Relaxed structures: Sn6AsTe3S2

Films of Sn6AsTe3S2 with (010) faces were cut to different thicknesses. Each has the bulk's composition, and bare surfaces. Indices refer to the conventional cell of the ordered crystal (C2/m). On the hexagonal axes of the simpler crystal in which S and As aren't told apart, (010) is of the type {11-20}. The in-plane lattice was held at the bulk's, and all atoms relaxed.

Sn6AsTe3S2 (C2/m), relaxed in PBEsol:
{"group": "C2/m", "cell": {"a": 7.361, "b": 12.776, "c": 7.314, "beta": 109.7}, "sites": [["As", "2a", 0, 0, 0], ["S", "4g", 0, 0.3312, 0], ["Sn", "4i", 0.2431, 0.5, 0.2238], ["Sn", "8j", 0.24, 0.1658, 0.2219], ["Te", "2d", 0, 0.5, 0.5], ["Te", "4h", 0, 0.1642, 0.5]]}

The (010) surface of Sn6AsTe3S2 (C2/m), 6.4 Å film, relaxed in r2SCAN:
12
Lattice="7.4033 -0.0198 0 -2.4835 7.0042 0 0 0 17.29" pbc="T T F"
Te 2.46 3.492 6.483
Sn 5.107 1.821 6.589
Sn -0.187 5.164 6.589
S 0 0 6.876
Te 3.702 -0.01 8.645
Sn 1.073 1.714 8.645
As -1.242 3.502 8.645
Sn 3.847 5.271 8.645
S 0 0 10.414
Sn 5.107 1.821 10.701
Sn -0.187 5.164 10.701
Te 2.46 3.492 10.807

The (010) surface of Sn6AsTe3S2 (C2/m), 6.4 Å film, relaxed in PBEsol:
12
Lattice="7.3144 -0.024 0 -2.4578 6.9389 0 0 0 17.29" pbc="T T F"
Te 2.428 3.457 6.503
Sn 5.087 1.771 6.603
Sn -0.231 5.144 6.603
S 0 0 6.873
Te 3.657 -0.012 8.645
Sn 1.085 1.735 8.645
As -1.229 3.469 8.645
Sn 3.771 5.18 8.645
S 0 0 10.417
Sn 5.087 1.771 10.687
Sn -0.231 5.144 10.687
Te 2.428 3.457 10.787

The (010) surface of Sn6AsTe3S2 (C2/m), 12.7 Å film, relaxed in r2SCAN:
24
Lattice="7.4033 -0.0198 0 -2.4835 7.0042 0 0 0 23.6532" pbc="T T F"
Te 2.46 3.492 6.129
Sn 5.144 1.74 6.489
Sn -0.224 5.245 6.489
S 0 0 6.648
Sn 1.139 1.834 8.19
Sn 3.781 5.151 8.19
Te 3.702 -0.01 8.422
As -1.242 3.502 8.423
Te 2.46 3.492 10.732
Sn 5.105 1.835 10.89
Sn -0.185 5.149 10.89
S 0 0 10.967
S -1.242 3.502 12.686
Sn 1.056 1.647 12.763
Sn 3.863 5.337 12.763
Te 3.702 -0.01 12.921
As 0 0 15.23
Te 2.46 3.492 15.231
Sn 5.022 1.649 15.463
Sn -0.103 5.336 15.463
S -1.242 3.502 17.005
Sn 1.018 1.743 17.164
Sn 3.902 5.242 17.164
Te 3.702 -0.01 17.524

The (010) surface of Sn6AsTe3S2 (C2/m), 12.7 Å film, relaxed in PBEsol:
24
Lattice="7.3144 -0.024 0 -2.4578 6.9389 0 0 0 23.6532" pbc="T T F"
Te 2.428 3.457 6.293
S 0 0 6.695
Sn 5.052 1.736 6.662
Sn -0.196 5.179 6.662
Sn 1.095 1.762 8.338
Sn 3.761 5.153 8.338
Te 3.657 -0.012 8.621
As -1.229 3.469 8.593
Te 2.428 3.457 10.719
S 0 0 10.805
Sn 5.057 1.813 10.936
Sn -0.201 5.102 10.936
Sn 1.028 1.633 12.717
Sn 3.828 5.282 12.717
S -1.229 3.469 12.848
Te 3.657 -0.012 12.934
Te 2.428 3.457 15.032
As 0 0 15.06
Sn 4.99 1.683 15.316
Sn -0.134 5.232 15.316
Sn 1.033 1.71 16.991
S -1.229 3.469 16.958
Sn 3.824 5.205 16.991
Te 3.657 -0.012 17.36

The (010) surface of Sn6AsTe3S2 (C2/m), 19.1 Å film, relaxed in r2SCAN:
36
Lattice="7.4033 -0.0198 0 -2.4835 7.0042 0 0 0 30.0164" pbc="T T F"
Te 2.46 3.492 6.22
Sn 5.16 1.733 6.429
Sn -0.24 5.251 6.429
S 0 0 6.701
Te 3.702 -0.01 8.344
Sn 1.132 1.823 8.279
Sn 3.788 5.162 8.279
As -1.242 3.502 8.388
Sn 5.154 1.846 10.697
Te 2.46 3.492 10.719
Sn -0.235 5.139 10.697
S 0 0 10.905
S -1.242 3.502 12.586
Sn 1.064 1.659 12.819
Sn 3.855 5.325 12.819
Te 3.702 -0.01 12.873
As 0 0 15.008
Sn 5.049 1.718 15.008
Te 2.46 3.492 15.008
Sn -0.129 5.266 15.008
Te 3.702 -0.01 17.143
Sn 1.064 1.659 17.197
Sn 3.855 5.325 17.197
S -1.242 3.502 17.431
S 0 0 19.112
Sn 5.154 1.846 19.319
Te 2.46 3.492 19.297
Sn -0.235 5.139 19.319
As -1.242 3.502 21.628
Te 3.702 -0.01 21.672
Sn 1.132 1.823 21.737
Sn 3.788 5.162 21.737
S 0 0 23.316
Sn 5.16 1.733 23.587
Sn -0.24 5.251 23.587
Te 2.46 3.492 23.796

The (010) surface of Sn6AsTe3S2 (C2/m), 19.1 Å film, relaxed in PBEsol:
36
Lattice="7.3144 -0.024 0 -2.4578 6.9389 0 0 0 30.0164" pbc="T T F"
Te 2.428 3.457 6.406
Sn 5.065 1.731 6.604
Sn -0.209 5.184 6.604
S 0 0 6.79
Sn 1.088 1.755 8.45
Sn 3.768 5.16 8.45
Te 3.657 -0.012 8.567
As -1.229 3.469 8.55
S 0 0 10.817
Sn 5.083 1.804 10.805
Te 2.428 3.457 10.767
Sn -0.227 5.111 10.805
Sn 1.046 1.65 12.847
S -1.229 3.469 12.778
Sn 3.811 5.265 12.847
Te 3.657 -0.012 12.904
As 0 0 15.008
Sn 5.033 1.754 15.008
Te 2.428 3.457 15.008
Sn -0.177 5.161 15.008
Te 3.657 -0.012 17.113
Sn 1.046 1.65 17.169
S -1.229 3.469 17.238
Sn 3.811 5.265 17.169
S 0 0 19.2
Sn 5.083 1.804 19.211
Te 2.428 3.457 19.249
Sn -0.227 5.111 19.211
Te 3.657 -0.012 21.45
As -1.229 3.469 21.466
Sn 1.088 1.755 21.566
Sn 3.768 5.16 21.566
S 0 0 23.226
Sn 5.065 1.731 23.412
Sn -0.209 5.184 23.412
Te 2.428 3.457 23.611
